Relaxed structures: Ge11Si

One point defect at a time was put into Ge11Si: Si vacancy; Ge vacancy (site 5 of 6). The perfect cell has 48 atoms. Its lattice was held, and the atoms relaxed.

Ge11Si (P-4m2), relaxed in r2SCAN:
{"group": "P-4m2", "cell": {"a": 4.001, "c": 16.911}, "sites": [["Ge", "1d", 0, 0, 0.5], ["Ge", "2e", 0, 0, 0.1646], ["Ge", "2f", 0.5, 0.5, 0.3322], ["Ge", "2g", 0, 0.5, 0.0804], ["Ge", "2g", 0, 0.5, 0.4161], ["Ge", "2g", 0, 0.5, 0.7516], ["Si", "1b", 0.5, 0.5, 0]]}

Ge11Si (P-4m2), relaxed in PBEsol:
{"group": "P-4m2", "cell": {"a": 4.002, "c": 16.887}, "sites": [["Ge", "1d", 0, 0, 0.5], ["Ge", "2e", 0, 0, 0.1644], ["Ge", "2f", 0.5, 0.5, 0.3321], ["Ge", "2g", 0, 0.5, 0.0802], ["Ge", "2g", 0, 0.5, 0.4161], ["Ge", "2g", 0, 0.5, 0.7518], ["Si", "1b", 0.5, 0.5, 0]]}

A neutral Si vacancy in Ge11Si (P-4m2), 48-atom cell, relaxed in r2SCAN:
{"group": "I-4m2", "cell": {"a": 8.003, "c": 33.823}, "sites": [["Ge", "4e", 0, 0, 0.0849], ["Ge", "4e", 0, 0, 0.4158], ["Ge", "4f", 0, 0.5, 0.0855], ["Ge", "4f", 0, 0.5, 0.5845], ["Ge", "8g", 0.2497, 0.2497, 0], ["Ge", "8i", 0, 0.2459, 0.3727], ["Ge", "8i", 0, 0.2501, 0.0427], ["Ge", "8i", 0, 0.2505, 0.2095], ["Ge", "8i", 0, 0.2507, 0.5421], ["Ge", "8i", 0, 0.251, 0.8731], ["Ge", "8i", 0, 0.2608, 0.7151], ["Ge", "16j", 0.2437, 0.2519, 0.6697], ["Si", "2c", 0, 0.5, 0.25], ["Si", "4e", 0, 0, 0.2489]]}

A neutral Si vacancy in Ge11Si (P-4m2), 48-atom cell, relaxed in PBEsol:
{"group": "I-4m2", "cell": {"a": 8.005, "c": 33.773}, "sites": [["Ge", "4e", 0, 0, 0.1652], ["Ge", "4e", 0, 0, 0.3369], ["Ge", "4f", 0, 0.5, 0.1646], ["Ge", "4f", 0, 0.5, 0.6654], ["Ge", "8h", 0.2497, 0.2503, 0.25], ["Ge", "8i", 0, 0.2246, 0.9686], ["Ge", "8i", 0, 0.2489, 0.1225], ["Ge", "8i", 0, 0.2491, 0.2931], ["Ge", "8i", 0, 0.2492, 0.7923], ["Ge", "8i", 0, 0.2512, 0.4598], ["Ge", "8i", 0, 0.2561, 0.6213], ["Ge", "16j", 0.2402, 0.2467, 0.9209], ["Si", "2b", 0, 0, 0.5], ["Si", "4f", 0, 0.5, 0.5002]]}

A neutral Ge vacancy (site 5 of 6) in Ge11Si (P-4m2), 48-atom cell, relaxed in r2SCAN:
{"group": "Imm2", "cell": {"a": 8.003, "b": 8.003, "c": 33.823}, "sites": [["Ge", "2a", 0, 0, 0.1254], ["Ge", "2a", 0, 0, 0.2908], ["Ge", "2a", 0, 0, 0.4584], ["Ge", "2a", 0, 0, 0.6248], ["Ge", "2a", 0, 0, 0.7912], ["Ge", "2a", 0, 0, 0.9579], ["Ge", "2b", 0, 0.5, 0.1237], ["Ge", "2b", 0, 0.5, 0.2908], ["Ge", "2b", 0, 0.5, 0.6252], ["Ge", "2b", 0, 0.5, 0.7922], ["Ge", "2b", 0, 0.5, 0.9581], ["Ge", "4c", 0.2287, 0.5, 0.4931], ["Ge", "4c", 0.2454, 0, 0.3344], ["Ge", "4c", 0.2493, 0.5, 0.3334], ["Ge", "4c", 0.2493, 0.5, 0.6675], ["Ge", "4c", 0.2494, 0.5, 0.1669], ["Ge", "4c", 0.2494, 0, 0.5003], ["Ge", "4d", 0, 0.245, 0.0817], ["Ge", "4d", 0, 0.2493, 0.9158], ["Ge", "4d", 0, 0.2507, 0.5828], ["Ge", "4d", 0, 0.2704, 0.4229], ["Ge", "8e", 0.2424, 0.2529, 0.3766], ["Ge", "8e", 0.247, 0.2578, 0.5395], ["Ge", "8e", 0.2499, 0.2499, 0.7099], ["Si", "4d", 0, 0.2504, 0.7508], ["Si", "4d", 0, 0.2505, 0.2503]]}

A neutral Ge vacancy (site 5 of 6) in Ge11Si (P-4m2), 48-atom cell, relaxed in PBEsol:
{"group": "Imm2", "cell": {"a": 8.005, "b": 8.005, "c": 33.773}, "sites": [["Ge", "2a", 0, 0, 0.1228], ["Ge", "2a", 0, 0, 0.291], ["Ge", "2a", 0, 0, 0.625], ["Ge", "2a", 0, 0, 0.7931], ["Ge", "2a", 0, 0, 0.958], ["Ge", "2b", 0, 0.5, 0.1251], ["Ge", "2b", 0, 0.5, 0.291], ["Ge", "2b", 0, 0.5, 0.4564], ["Ge", "2b", 0, 0.5, 0.6247], ["Ge", "2b", 0, 0.5, 0.7913], ["Ge", "2b", 0, 0.5, 0.9598], ["Ge", "4c", 0.2138, 0, 0.4902], ["Ge", "4c", 0.2442, 0.5, 0.3355], ["Ge", "4c", 0.247, 0.5, 0.5], ["Ge", "4c", 0.2486, 0, 0.1668], ["Ge", "4c", 0.2494, 0, 0.6674], ["Ge", "4c", 0.2494, 0, 0.3337], ["Ge", "4d", 0, 0.215, 0.4257], ["Ge", "4d", 0, 0.2494, 0.5825], ["Ge", "4d", 0, 0.2532, 0.9162], ["Ge", "4d", 0, 0.2562, 0.0806], ["Ge", "8e", 0.2396, 0.2457, 0.3775], ["Ge", "8e", 0.2456, 0.2392, 0.5385], ["Ge", "8e", 0.25, 0.25, 0.2099], ["Si", "4d", 0, 0.2489, 0.751], ["Si", "4d", 0, 0.2496, 0.2505]]}
